Relaxed structures: TaNb3Ni8Cu4

Hydrostatic pressure was applied to TaNb3Ni8Cu4. The atoms and the lattice relaxed at each pressure.

TaNb3Ni8Cu4 (Fmm2), at 2.5 GPa, relaxed in r2SCAN (VASP):
{"group": "Fmm2", "cell": {"a": 8.573, "b": 10.379, "c": 8.806}, "sites": [["Cu", "8c", 0, 0.25, 0.4035], ["Cu", "8d", 0.2495, 0, 0.0964], ["Nb", "4a", 0, 0, 0.4175], ["Nb", "8b", 0.25, 0.25, 0.0826], ["Ni", "8c", 0, 0.1255, 0.6642], ["Ni", "8c", 0, 0.1258, 0.1641], ["Ni", "16e", 0.2496, 0.1241, 0.836], ["Ta", "4a", 0, 0, 0.9171]]}

TaNb3Ni8Cu4 (Fmm2), at 2.5 GPa, relaxed in PBEsol (VASP):
{"group": "Fmm2", "cell": {"a": 8.534, "b": 10.32, "c": 8.781}, "sites": [["Cu", "8c", 0, 0.2499, 0.4048], ["Cu", "8d", 0.2496, 0, 0.0952], ["Nb", "4a", 0, 0, 0.4178], ["Nb", "8b", 0.25, 0.25, 0.0823], ["Ni", "8c", 0, 0.1257, 0.6645], ["Ni", "8c", 0, 0.1259, 0.1645], ["Ni", "16e", 0.2496, 0.1241, 0.8356], ["Ta", "4a", 0, 0, 0.9173]]}

TaNb3Ni8Cu4 (Fmm2), at 5 GPa, relaxed in r2SCAN (VASP):
{"group": "Fmm2", "cell": {"a": 8.54, "b": 10.341, "c": 8.777}, "sites": [["Cu", "8c", 0, 0.25, 0.4036], ["Cu", "8d", 0.2496, 0, 0.0964], ["Nb", "4a", 0, 0, 0.4175], ["Nb", "8b", 0.25, 0.25, 0.0826], ["Ni", "8c", 0, 0.1255, 0.6643], ["Ni", "8c", 0, 0.1258, 0.1642], ["Ni", "16e", 0.2496, 0.1242, 0.8358], ["Ta", "4a", 0, 0, 0.9171]]}

TaNb3Ni8Cu4 (Fmm2), at 5 GPa, relaxed in PBEsol (VASP):
{"group": "Fmm2", "cell": {"a": 8.502, "b": 10.282, "c": 8.753}, "sites": [["Cu", "8c", 0, 0.2499, 0.4048], ["Cu", "8d", 0.2497, 0, 0.0952], ["Nb", "4a", 0, 0, 0.4178], ["Nb", "8b", 0.25, 0.25, 0.0823], ["Ni", "8c", 0, 0.1257, 0.6646], ["Ni", "8c", 0, 0.1259, 0.1646], ["Ni", "16e", 0.2497, 0.1241, 0.8355], ["Ta", "4a", 0, 0, 0.9174]]}

TaNb3Ni8Cu4 (Fmm2), at 10 GPa, relaxed in r2SCAN (VASP):
{"group": "Fmm2", "cell": {"a": 8.48, "b": 10.269, "c": 8.723}, "sites": [["Cu", "8c", 0, 0.2499, 0.4036], ["Cu", "8d", 0.2496, 0, 0.0964], ["Nb", "4a", 0, 0, 0.4176], ["Nb", "8b", 0.25, 0.25, 0.0825], ["Ni", "8c", 0, 0.1256, 0.6644], ["Ni", "8c", 0, 0.1257, 0.1644], ["Ni", "16e", 0.2497, 0.1242, 0.8356], ["Ta", "4a", 0, 0, 0.9172]]}

TaNb3Ni8Cu4 (Fmm2), at 10 GPa, relaxed in PBEsol (VASP):
{"group": "Fmm2", "cell": {"a": 8.443, "b": 10.213, "c": 8.699}, "sites": [["Cu", "8c", 0, 0.2499, 0.4047], ["Cu", "8d", 0.2497, 0, 0.0953], ["Nb", "4a", 0, 0, 0.4178], ["Nb", "8b", 0.25, 0.25, 0.0822], ["Ni", "8c", 0, 0.1257, 0.6647], ["Ni", "8c", 0, 0.1259, 0.1648], ["Ni", "16e", 0.2497, 0.1242, 0.8353], ["Ta", "4a", 0, 0, 0.9175]]}
